Ca3YSc2Pt6 (C2)

Ca3YSc2Pt6 was built from CaYPt2 (Amm2) by replacing 66.7% of the Y by Sc in an ordered pattern.

Method
Structure relaxed by r2SCAN in a DFT program. Relaxed separately: PBEsol and the machine-learned potential SevenNet-l3i5.

Computing times, on virtual CPUs of a shared AMD EPYC server
Method | k-points | One run
r2SCAN | 6×5×5 | 2.8 min on 1 CPU
PBEsol | 6×5×5 | 1.7 min on 1 CPU
SevenNet-l3i5 | n/a | under 1 s on 1 CPU
One run is the wall time to compute the 12-atom cell from scratch, at fixed geometry with those k-points, plus any analysis of its bands, orbitals and charges, which differs between methods.

The density of states is a broadened average over interpolated bands, and can be 20% or more from the value at the Fermi level itself.

Structure
The crystal is monoclinic, C2 (No. 5), with a = 9.472 Å, b = 10.442 Å, c = 5.727 Å, β = 116.8°. Its sites are Ca 2a (0, 0.0023, 0), 4c (0.336, 0.0007, 0.662); Sc 4c (0.333, 0.2212, 0.170); Y 2b (0, 0.2194, 1/2); Pt 2a (0, 0.2748, 0), 4c (0.157, 0.7713, 0.312), 4c (0.327, 0.9431, 0.154), 2b (0, 0.9307, 1/2).

Stability
At 0 K, r2SCAN finds no imaginary vibration at the zone centre.

Properties
Property | r2SCAN | PBEsol | SevenNet-l3i5
Formation energy (eV/atom) | −1.090 | −0.948 | −1.040
Volume per atom (Å³) | 21.06 | 20.49 | 21.54
Bulk modulus (GPa) | n/a | 88 | 93
Density of states within 0.4 eV of E_F (states/eV per atom) | 0.47 | 0.50 | n/a
Shear modulus (GPa) | n/a | 31 | 25
Debye temperature from elasticity (K) | n/a | 215 | 195

It has no band gap in r2SCAN.